Relaxed structures: CoAl2O4

Biaxial strain was applied to CoAl2O4 in the (001) plane. Positive strain is tensile. Indices refer to the conventional cell of the ordered crystal (Fd-3m). The atoms and the rest of the lattice relaxed, so that the only stress is the imposed one.

CoAl2O4 (Fd-3m), +1.2% biaxial strain in the (001) plane, spin-polarized, relaxed in PBEsol:
{"group": "I4_1/amd", "origin": 2, "cell": {"a": 5.785, "c": 7.974}, "sites": [["Al", "8d", 0, 0, 0.5], ["Co", "4a", 0, 0.25, 0.875], ["O", "16h", 0, 0.03, 0.2618]]}

CoAl2O4 (Fd-3m), +2.4% biaxial strain in the (001) plane, spin-polarized, relaxed in PBEsol:
{"group": "I4_1/amd", "origin": 2, "cell": {"a": 5.853, "c": 7.866}, "sites": [["Al", "8d", 0, 0, 0.5], ["Co", "4a", 0, 0.25, 0.875], ["O", "16h", 0, 0.032, 0.2597]]}

CoAl2O4 (Fd-3m), +3.6% biaxial strain in the (001) plane, spin-polarized, relaxed in PBEsol:
{"group": "I4_1/amd", "origin": 2, "cell": {"a": 5.922, "c": 7.761}, "sites": [["Al", "8d", 0, 0, 0.5], ["Co", "4a", 0, 0.25, 0.875], ["O", "16h", 0, 0.0339, 0.2576]]}

CoAl2O4 (Fd-3m), +3.6% biaxial strain in the (001) plane, spin-polarized, relaxed in r2SCAN:
{"group": "I4_1/amd", "origin": 2, "cell": {"a": 5.927, "c": 7.759}, "sites": [["Al", "8d", 0, 0, 0.5], ["Co", "4a", 0, 0.25, 0.875], ["O", "16h", 0, 0.0351, 0.2582]]}

CoAl2O4 (Fd-3m), +3.6% biaxial strain in the (001) plane, other dimensions held, spin-polarized, relaxed in PBEsol:
{"group": "I4_1/amd", "origin": 2, "cell": {"a": 5.922, "c": 8.084}, "sites": [["Al", "8d", 0, 0, 0.5], ["Co", "4a", 0, 0.25, 0.875], ["O", "16h", 0, 0.0313, 0.2621]]}
